SrTiNi2P2 (R3m)

This crystal was modelled from SrTiNi2Sb2 (R3m; itself made from LuNiSb by substitution) by replacing Sb by P.

VASP relaxed the cell in PBEsol, with PBE PAW potentials (P, Ti_sv, Ni, Sr_sv), a 450 eV cutoff, Gaussian smearing of 0.1 eV. A copy was also relaxed with the machine-learned potential PET-OMat-S.

Computing times, on virtual CPUs of a shared server
Method | k-points | One run
PBEsol (VASP) | 11×11×11 | 1.7 min on 2 CPUs
PET-OMat-S | n/a | under 1 s on 1 CPU
One run is the wall time to compute the 6-atom cell from scratch, at fixed geometry with those k-points, plus any analysis of its bands, orbitals and charges, which differs between methods.

The density of states is a broadened average over interpolated bands, and can be 20% or more from the value at the Fermi level itself. The properties listed below are for a state with no moment on Ni. The formation energy's elemental references include orthorhombic P.

Formation energy (eV/atom): PBEsol gives −0.785, PET-OMat-S gives −0.736
Volume per atom (Å³): PBEsol gives 16.75, PET-OMat-S gives 17.37
Bulk modulus (GPa): PET-OMat-S gives 94
Density of states at E_F (states/eV per atom): PBEsol gives 0.39

It has no band gap in PBEsol, and the states at the Fermi level are mainly Ni d and Ti d.

At 0 K, PET-OMat-S finds no imaginary vibration in a supercell of 24 atoms.

The crystal is trigonal (R3m). Its primitive cell in POSCAR format:
SrTiNi2P2
1.0
1.9436 -3.3663 0
-3.8871 0 0
0 2.2442 -7.6797
Ti Ni Sr P
1 2 1 2
Direct
0.4969 0.2485 0.7454
0.309 0.1545 0.4635
0.2307 0.6154 0.8461
0.4854 0.7427 0.2282
0.9589 0.9794 0.9383
0.019 0.5095 0.5285